Relaxed structures: Cu2SiSe3

Films of Cu2SiSe3 were cut with (010) or (100) faces. Each has the bulk's composition, and bare surfaces. Indices refer to the conventional cell of the ordered crystal (Imm2). The in-plane lattice was held at the bulk's, and all atoms relaxed.

Cu2SiSe3 (Imm2), relaxed in r2SCAN+D3(BJ)-ATM:
{"group": "Imm2", "cell": {"a": 3.87, "b": 11.501, "c": 5.512}, "sites": [["Cu", "4d", 0, 0.3358, 0.0007], ["Se", "2b", 0, 0.5, 0.2715], ["Se", "4d", 0, 0.1658, 0.252], ["Si", "2a", 0, 0, 0.0342]]}

The (010) surface of Cu2SiSe3 (Imm2), 11.5 Å film, relaxed in r2SCAN:
12
Lattice="3.8886 0 0 0 5.5349 0 0 0 22.5731" pbc="T T F"
Se 1.944 1.39 6.427
Cu 0 0.295 7.14
Si 1.944 2.475 8.373
Se 0 3.916 8.45
Se 1.944 1.319 10.323
Cu 0 5.488 10.285
Cu 1.944 2.72 12.288
Se 0 4.086 12.251
Se 1.944 1.149 14.123
Si 0 5.243 14.2
Cu 1.944 3.062 15.433
Se 0 4.158 16.146

The (010) surface of Cu2SiSe3 (Imm2), 11.5 Å film, relaxed in PBEsol:
12
Lattice="3.8922 0 0 0 5.4598 0 0 0 22.5731" pbc="T T F"
Se 1.946 1.341 6.458
Cu 0 0.358 7.272
Si 1.946 2.428 8.405
Se 0 3.852 8.476
Cu 0 5.423 10.266
Se 1.946 1.28 10.373
Se 0 4.009 12.201
Cu 1.946 2.693 12.307
Se 1.946 1.122 14.097
Si 0 5.158 14.168
Cu 1.946 3.088 15.301
Se 0 4.07 16.115

The (010) surface of Cu2SiSe3 (Imm2), 11.5 Å film, relaxed in r2SCAN+D3(BJ)-ATM:
12
Lattice="3.8696 0 0 0 5.5117 0 0 0 22.5731" pbc="T T F"
Se 1.935 1.39 6.431
Cu 0 0.294 7.16
Si 1.935 2.463 8.38
Se 0 3.899 8.466
Se 1.935 1.311 10.327
Cu 0 5.464 10.292
Se 0 4.067 12.246
Cu 1.935 2.708 12.281
Se 1.935 1.144 14.107
Si 0 5.218 14.193
Cu 1.935 3.05 15.413
Se 0 4.146 16.142

The (100) surface of Cu2SiSe3 (Imm2), 11.7 Å film, relaxed in r2SCAN:
36
Lattice="11.5489 0 0 0 5.5349 0 0 0 22.7306" pbc="T T F"
Se 3.926 1.42 6.169
Se 7.623 1.42 6.169
Se 0 1.295 6.59
Cu 2.032 2.34 7.216
Cu 9.517 2.34 7.216
Si 5.774 1.91 7.338
Cu 3.961 0.429 8.308
Cu 7.588 0.429 8.308
Si 0 5.458 8.345
Se 2.006 4.34 8.423
Se 9.543 4.34 8.423
Se 5.774 3.92 8.583
Cu 1.973 2.782 10.228
Cu 9.576 2.782 10.228
Se 0 1.326 10.326
Se 3.9 1.351 10.486
Se 7.649 1.351 10.486
Si 5.774 2.65 10.54
Se 1.874 4.118 12.245
Se 9.675 4.118 12.245
Si 0 5.417 12.19
Se 5.774 4.093 12.405
Cu 3.802 0.015 12.503
Cu 7.747 0.015 12.503
Se 0 1.153 14.148
Se 3.768 1.572 14.308
Se 7.78 1.572 14.308
Si 5.774 2.691 14.386
Cu 1.814 3.196 14.423
Cu 9.735 3.196 14.423
Si 0 4.678 15.392
Cu 3.742 5.107 15.514
Cu 7.807 5.107 15.514
Se 5.774 4.063 16.141
Se 1.848 4.187 16.562
Se 9.701 4.187 16.562

The (100) surface of Cu2SiSe3 (Imm2), 11.7 Å film, relaxed in PBEsol:
36
Lattice="11.4685 0 0 0 5.4598 0 0 0 22.7306" pbc="T T F"
Se 3.893 1.396 6.208
Se 7.575 1.396 6.208
Se 0 1.299 6.594
Cu 2.025 2.253 7.312
Cu 9.443 2.253 7.312
Si 5.734 1.884 7.405
Cu 3.937 0.403 8.343
Cu 7.532 0.403 8.343
Se 2.018 4.284 8.434
Se 9.451 4.284 8.434
Si 0 5.396 8.358
Se 5.734 3.934 8.604
Cu 1.964 2.744 10.218
Cu 9.505 2.744 10.218
Se 0 1.351 10.313
Se 3.858 1.327 10.504
Se 7.61 1.327 10.504
Si 5.734 2.637 10.55
Se 1.876 4.057 12.227
Se 9.592 4.057 12.227
Si 0 5.367 12.181
Se 5.734 4.081 12.417
Cu 3.771 0.015 12.512
Cu 7.698 0.015 12.512
Se 0 1.204 14.126
Se 3.717 1.554 14.297
Se 7.752 1.554 14.297
Si 5.734 2.666 14.373
Cu 1.797 3.133 14.387
Cu 9.671 3.133 14.387
Si 0 4.614 15.326
Cu 3.709 4.983 15.418
Cu 7.76 4.983 15.418
Se 5.734 4.029 16.137
Se 1.841 4.126 16.523
Se 9.627 4.126 16.523

The (100) surface of Cu2SiSe3 (Imm2), 11.7 Å film, relaxed in r2SCAN+D3(BJ)-ATM:
36
Lattice="11.501 0 0 0 5.5117 0 0 0 22.7306" pbc="T T F"
Se 3.906 1.412 6.181
Se 7.595 1.412 6.181
Se 0 1.29 6.597
Cu 2.024 2.33 7.242
Cu 9.477 2.33 7.242
Si 5.75 1.902 7.351
Cu 3.955 0.415 8.319
Cu 7.546 0.415 8.319
Se 2.003 4.325 8.439
Se 9.498 4.325 8.439
Si 0 5.44 8.355
Se 5.75 3.913 8.592
Cu 1.965 2.768 10.235
Cu 9.536 2.768 10.235
Se 0 1.328 10.328
Se 3.883 1.344 10.489
Se 7.618 1.344 10.489
Si 5.75 2.644 10.546
Se 1.868 4.1 12.242
Se 9.633 4.1 12.242
Si 0 5.4 12.184
Se 5.75 4.084 12.402
Cu 3.786 0.013 12.496
Cu 7.715 0.013 12.496
Se 0 1.158 14.139
Se 3.747 1.569 14.291
Se 7.754 1.569 14.291
Si 5.75 2.684 14.376
Cu 1.795 3.171 14.412
Cu 9.706 3.171 14.412
Si 0 4.658 15.38
Cu 3.727 5.086 15.488
Cu 7.774 5.086 15.488
Se 5.75 4.046 16.134
Se 1.844 4.168 16.549
Se 9.657 4.168 16.549
